Relaxed structures: AcKSe2

Biaxial strain was applied to AcKSe2 in the (0001) plane. Positive strain is tensile. Indices refer to the conventional cell of the ordered crystal (R-3m). The atoms and the rest of the lattice relaxed, so that the only stress is the imposed one.

AcKSe2 (R-3m), relaxed in optB88-vdW (VASP):
{"group": "R-3m", "cell": {"a": 4.562, "c": 22.789}, "sites": [["Ac", "3b", 0, 0, 0.5], ["K", "3a", 0, 0, 0], ["Se", "6c", 0, 0, 0.241]]}

AcKSe2 (R-3m), relaxed in r2SCAN+D3(BJ) (our DFT code):
{"group": "R-3m", "cell": {"a": 4.552, "c": 22.695}, "sites": [["Ac", "3b", 0, 0, 0.5], ["K", "3a", 0, 0, 0], ["Se", "6c", 0, 0, 0.2408]]}

AcKSe2 (R-3m), -1% biaxial strain in the (0001) plane, relaxed in r2SCAN (our DFT code):
{"group": "R-3m", "cell": {"a": 4.53, "c": 23.148}, "sites": [["Ac", "3b", 0, 0, 0.5], ["K", "3a", 0, 0, 0], ["Se", "6c", 0, 0, 0.2404]]}

AcKSe2 (R-3m), -1% biaxial strain in the (0001) plane, relaxed in PBEsol (our DFT code):
{"group": "R-3m", "cell": {"a": 4.477, "c": 22.894}, "sites": [["Ac", "3b", 0, 0, 0.5], ["K", "3a", 0, 0, 0], ["Se", "6c", 0, 0, 0.2403]]}

AcKSe2 (R-3m), -1% biaxial strain in the (0001) plane, relaxed in r2SCAN+D3(BJ) (our DFT code):
{"group": "R-3m", "cell": {"a": 4.507, "c": 22.901}, "sites": [["Ac", "3b", 0, 0, 0.5], ["K", "3a", 0, 0, 0], ["Se", "6c", 0, 0, 0.2412]]}

AcKSe2 (R-3m), -2% biaxial strain in the (0001) plane, relaxed in r2SCAN (our DFT code):
{"group": "R-3m", "cell": {"a": 4.484, "c": 23.341}, "sites": [["Ac", "3b", 0, 0, 0.5], ["K", "3a", 0, 0, 0], ["Se", "6c", 0, 0, 0.2407]]}

AcKSe2 (R-3m), -2% biaxial strain in the (0001) plane, relaxed in PBEsol (our DFT code):
{"group": "R-3m", "cell": {"a": 4.432, "c": 23.097}, "sites": [["Ac", "3b", 0, 0, 0.5], ["K", "3a", 0, 0, 0], ["Se", "6c", 0, 0, 0.2407]]}

AcKSe2 (R-3m), -2% biaxial strain in the (0001) plane, relaxed in r2SCAN+D3(BJ) (our DFT code):
{"group": "R-3m", "cell": {"a": 4.461, "c": 23.105}, "sites": [["Ac", "3b", 0, 0, 0.5], ["K", "3a", 0, 0, 0], ["Se", "6c", 0, 0, 0.2415]]}

AcKSe2 (R-3m), -3% biaxial strain in the (0001) plane, relaxed in r2SCAN (our DFT code):
{"group": "R-3m", "cell": {"a": 4.439, "c": 23.534}, "sites": [["Ac", "3b", 0, 0, 0.5], ["K", "3a", 0, 0, 0], ["Se", "6c", 0, 0, 0.2411]]}

AcKSe2 (R-3m), -3% biaxial strain in the (0001) plane, relaxed in PBEsol (our DFT code):
{"group": "R-3m", "cell": {"a": 4.386, "c": 23.298}, "sites": [["Ac", "3b", 0, 0, 0.5], ["K", "3a", 0, 0, 0], ["Se", "6c", 0, 0, 0.2411]]}

AcKSe2 (R-3m), -3% biaxial strain in the (0001) plane, relaxed in optB88-vdW (VASP):
{"group": "R-3m", "cell": {"a": 4.425, "c": 23.421}, "sites": [["Ac", "3b", 0, 0, 0.5], ["K", "3a", 0, 0, 0], ["Se", "6c", 0, 0, 0.242]]}

AcKSe2 (R-3m), -3% biaxial strain in the (0001) plane, relaxed in r2SCAN+D3(BJ) (our DFT code):
{"group": "R-3m", "cell": {"a": 4.416, "c": 23.308}, "sites": [["Ac", "3b", 0, 0, 0.5], ["K", "3a", 0, 0, 0], ["Se", "6c", 0, 0, 0.2418]]}

AcKSe2 (R-3m), -3% biaxial strain in the (0001) plane, other dimensions held, relaxed in r2SCAN (our DFT code):
{"group": "R-3m", "cell": {"a": 4.439, "c": 22.951}, "sites": [["Ac", "3b", 0, 0, 0.5], ["K", "3a", 0, 0, 0], ["Se", "6c", 0, 0, 0.2421]]}

AcKSe2 (R-3m), -3% biaxial strain in the (0001) plane, other dimensions held, relaxed in PBEsol (our DFT code):
{"group": "R-3m", "cell": {"a": 4.386, "c": 22.69}, "sites": [["Ac", "3b", 0, 0, 0.5], ["K", "3a", 0, 0, 0], ["Se", "6c", 0, 0, 0.2422]]}

AcKSe2 (R-3m), -3% biaxial strain in the (0001) plane, other dimensions held, relaxed in r2SCAN+D3(BJ) (our DFT code):
{"group": "R-3m", "cell": {"a": 4.416, "c": 22.695}, "sites": [["Ac", "3b", 0, 0, 0.5], ["K", "3a", 0, 0, 0], ["Se", "6c", 0, 0, 0.2429]]}
